Relaxed structures: Co2MnGa

Films of Co2MnGa with (110) faces were cut to different thicknesses. Each has the bulk's composition, and bare surfaces. The in-plane lattice was held at the bulk's, and all atoms relaxed.

The (110) surface of Co2MnGa (Fm-3m), 4.0 Å film, spin-polarized, relaxed in PBE (Quantum ESPRESSO):
8
Lattice="5.7096 0 0 0 4.0373 0 0 0 15.0208" pbc="T T F"
Mn 0 2.019 6.178
Ga 2.855 2.019 6.195
Co 1.519 0 6.771
Co 4.19 0 6.771
Co 1.335 2.019 8.25
Co 4.374 2.019 8.25
Ga 0 0 8.826
Mn 2.855 0 8.842

The (110) surface of Co2MnGa (Fm-3m), 6.1 Å film, spin-polarized, relaxed in PBE (Quantum ESPRESSO):
12
Lattice="5.7096 0 0 0 4.0373 0 0 0 17.0417" pbc="T T F"
Ga 2.855 2.019 6.357
Mn 0 2.019 6.515
Co 1.489 0 6.584
Co 4.22 0 6.584
Ga 0 0 8.521
Mn 2.855 0 8.521
Co 1.466 2.019 8.521
Co 4.243 2.019 8.521
Co 1.489 0 10.458
Co 4.22 0 10.458
Mn 0 2.019 10.526
Ga 2.855 2.019 10.684

The (110) surface of Co2MnGa (Fm-3m), 8.1 Å film, spin-polarized, relaxed in PBE (Quantum ESPRESSO):
16
Lattice="5.7096 0 0 0 4.0373 0 0 0 19.0625" pbc="T T F"
Ga 2.855 2.019 6.356
Mn 0 2.019 6.488
Co 1.486 0 6.575
Co 4.224 0 6.575
Ga 0 0 8.539
Mn 2.855 0 8.537
Co 1.443 2.019 8.494
Co 4.267 2.019 8.494
Mn 0 2.019 10.525
Ga 2.855 2.019 10.524
Co 1.412 0 10.569
Co 4.298 0 10.569
Co 1.369 2.019 12.488
Co 4.341 2.019 12.488
Mn 2.855 0 12.575
Ga 0 0 12.706
